Relaxed structures: PbSnSSe

Films of PbSnSSe with (11-20) faces were cut to different thicknesses. Each has the bulk's composition, and bare surfaces. The in-plane lattice was held at the bulk's, and all atoms relaxed.

PbSnSSe (R3m), relaxed in PBE (GPAW):
{"group": "R3m", "cell": {"a": 4.258, "c": 20.987}, "sites": [["Pb", "3a", 0, 0, 0.4936], ["S", "3a", 0, 0, 0.7505], ["Se", "3a", 0, 0, 0.2553], ["Sn", "3a", 0, 0, 0.0005]]}

The (11-20) surface of PbSnSSe (R3m), 4.3 Å film, relaxed in PBE (GPAW):
8
Lattice="7.411 0.0029 0 -2.449 6.9563 0 0 0 15.133" pbc="T T F"
Sn -1.201 3.445 6.524
Pb 1.385 6.878 6.515
Se 1.118 1.75 6.784
S 3.692 5.322 6.984
S 4.917 1.844 8.149
Se -0.107 5.229 8.349
Pb 2.609 3.399 8.617
Sn -2.425 6.923 8.609

The (11-20) surface of PbSnSSe (R3m), 6.4 Å film, relaxed in PBE (GPAW):
12
Lattice="7.411 0.0029 0 -2.449 6.9563 0 0 0 17.2659" pbc="T T F"
Se 1.004 1.823 6.538
Sn -1.065 3.304 6.639
Pb 1.497 6.862 6.586
S 3.573 5.41 6.722
S 4.998 1.751 8.633
Pb 2.54 3.486 8.633
Se -0.031 5.227 8.633
Sn 4.869 6.926 8.633
S 3.573 5.41 10.544
Sn -1.065 3.304 10.627
Se 1.004 1.823 10.728
Pb 1.497 6.862 10.68

The (11-20) surface of PbSnSSe (R3m), 8.5 Å film, relaxed in PBE (GPAW):
16
Lattice="7.411 0.0029 0 -2.449 6.9563 0 0 0 19.3989" pbc="T T F"
Pb 1.446 6.884 6.374
Sn -1.186 3.387 6.472
Se 1.11 1.755 6.588
S 3.696 5.319 6.756
S 4.913 1.796 8.139
Se -0.065 5.268 8.233
Sn 4.934 6.947 8.421
Pb 2.551 3.437 8.464
Pb 1.326 6.915 10.934
Sn 6.159 3.469 10.978
Se 1.16 1.79 11.166
S 3.689 5.275 11.259
S 4.921 1.84 12.643
Se -0.115 5.233 12.811
Sn -2.411 6.865 12.926
Pb 2.67 3.406 13.025
